Trigonal Co2NiAg3 from first principles

This crystal was built from Co2NiCu3 (P3m1; itself made from Co by substitution) by replacing Cu by Ag.

PBEsol: plane-wave DFT (VASP), gave the structure
MACE-MPA-0: machine-learned potential, relaxed for itself
TPSS: meta-GGA DFT (Quantum ESPRESSO), at the PBEsol geometry

Computing times, on virtual CPUs of a shared Intel Xeon server
Method | k-points | One run
PBEsol (VASP) | 16×16×3 | not given
TPSS (Quantum ESPRESSO) | 16×16×3 | 28 min on 16 CPUs
MGGAC (VASP) | 16×16×3 | not given
MACE-MPA-0 | n/a | under 1 s on 1 CPU
PBEsol+DMFT (w2dynamics) | 22×22×4 | not given
One run is the wall time to compute the 6-atom cell from scratch, at fixed geometry with those k-points, plus any analysis of its bands, orbitals and charges, which differs between methods. DMFT's k-points and times are for primitive cells, which can have fewer atoms, and one run covers its bands and all the iterations of its loop.

In a related crystal, the magnetocrystalline anisotropy (positive for an easy axis) still moved with levels on about a quarter more k-points along each axis than its usual fine mesh. The anisotropy is the energy with the spins across an axis, as a mean over such directions, less that with them along it. Here that axis is the crystal's main axis of symmetry. It is the spin-orbit part alone, with no dipolar or shape energy, for a perfectly ordered crystal at 0 K, from the magnetic force theorem on a finer k-mesh than the one listed (in the first method, 28×28×5). In tests on 17 metals, PBEsol gave the measured sign for 16, but came within a factor of two for only 10. The spins were started parallel, and another order may lie lower.

Method | Formation energy (eV/atom) | Spin moment per atom (μB) | Volume per atom (Å³) | Magnetocrystalline anisotropy (positive for an easy axis), in meV/atom
PBEsol | 0.321 | 0.66 | 13.71 | 0.072
MACE-MPA-0 | 0.328 | n/a | 14.69 | n/a
TPSS | n/a | 0.69 | n/a | n/a

It has no band gap in PBEsol, and the states at the Fermi level are mainly Co d and Ni d. Dynamical mean-field theory (PBEsol+DMFT in w2dynamics; U = 7.3 eV and J = 0.88 eV on Co d; U = 8.5 eV and J = 0.93 eV on Ni d) describes the paramagnet at 600 K. Such results depend on U and J. The paramagnet is a metal whose quasiparticles are damped, so its mass enhancement is rough. It has a mass enhancement of 4.4 and unscreened d moments of up to 1.6 μB.

At 0 K, MACE-MPA-0 finds no imaginary vibration at the zone centre. In PBEsol it is unstable against its elements.

The crystal is trigonal, P3m1 (No. 156), with a = 2.681 Å, c = 13.213 Å. Its sites are Co 1c (2/3, 1/3, 0.2570), 1c (2/3, 1/3, 0.5954); Ni 1b (1/3, 2/3, 0.7327); Ag 1b (1/3, 2/3, 0.0889), 1b (1/3, 2/3, 0.4253), 1c (2/3, 1/3, 0.9007).